FeIrPdMn (I-4m2)

This crystal was derived from FePtPdNi (I-4m2) by replacing Ni by Mn, then replacing Pt by Ir.

We optimised the atoms and lattice with plane-wave PBEsol in Quantum ESPRESSO, keeping the symmetry. For comparison we relaxed it with the machine-learned potential PET-OMat-S.

Computing times, on virtual CPUs of a shared AMD EPYC server
Method | k-points | One run
PBEsol (Quantum ESPRESSO) | 13×13×13 | 4.1 min on 8 CPUs
RPA@PBEsol (VASP) | n/a | not given
PET-OMat-S | n/a | under 1 s on 1 CPU
PBEsol+DMFT (w2dynamics) | 16×16×16 | not given
One run is the wall time to compute the 4-atom cell from scratch, at fixed geometry with those k-points, plus any analysis of its bands, orbitals and charges, which differs between methods. The RPA's time for a cell covers about twenty starts of its program, on the primitive cell and several k-meshes, which count as one run. DMFT's k-points and times are for primitive cells, which can have fewer atoms, and one run covers its bands and all the iterations of its loop.

The formation energy's elemental references include antiferromagnetic fcc Mn. The Fermi velocity is from interpolated bands, which at times puts it 10 to 20% too low. The density of states is a broadened average over interpolated bands, and can be 20% or more from the value at the Fermi level itself. Bulk FeIrPdMn was computed with one antiparallel order, which can lower its symmetry. At its relaxed geometry under PBEsol, the parallel order ends about 225 meV per magnetic atom higher, and no other order was tried.

Tetragonal, I-4m2 (No. 119), with a = 3.851 Å, c = 7.101 Å
Fe 2a (0, 0, 0)
Mn 2b (0, 0, 1/2)
Pd 2d (1/2, 0, 1/4)
Ir 2c (0, 1/2, 1/4)

Property | Method and value
Formation energy (eV/atom) | PBEsol gives −0.094, PET-OMat-S gives −0.041
Volume per atom (Å³) | PBEsol gives 13.17, PET-OMat-S gives 13.75
Bulk modulus (GPa) | PET-OMat-S gives 101
Density of states at E_F (states/eV per atom) | PBEsol gives 0.70
Mean Fermi velocity (10⁵ m/s) | PBEsol gives 3.2

It has no band gap in PBEsol. Dynamical mean-field theory (PBEsol+DMFT in w2dynamics; U = 6.6 eV and J = 0.82 eV on Fe d; U = 6 eV and J = 0.76 eV on Mn d; U = 5.1 eV and J = 0.7 eV on Pd d) describes the paramagnet at 600 K. Such results depend on U and J. The paramagnet is a bad metal, in which d electrons of Fe and Mn scatter too strongly to form quasiparticles, so it has no mass enhancement. It has unscreened d moments of up to 3.4 μB.

At 0 K, PET-OMat-S finds no imaginary vibration in a supercell of 32 atoms. The RPA's numerical error is about 5 meV per atom in a crystal with a clear gap and 15 in one without (40 in a magnetic metal), or at times three times that, so it doesn't resolve smaller differences. Its formation energies count from magnetic elements whose own energies can be 0.1 to 0.2 eV per atom off. In RPA@PBEsol (VASP), at the PBEsol geometry and so with some strain energy, this crystal's formation energy from the elements is −0.194 eV/atom.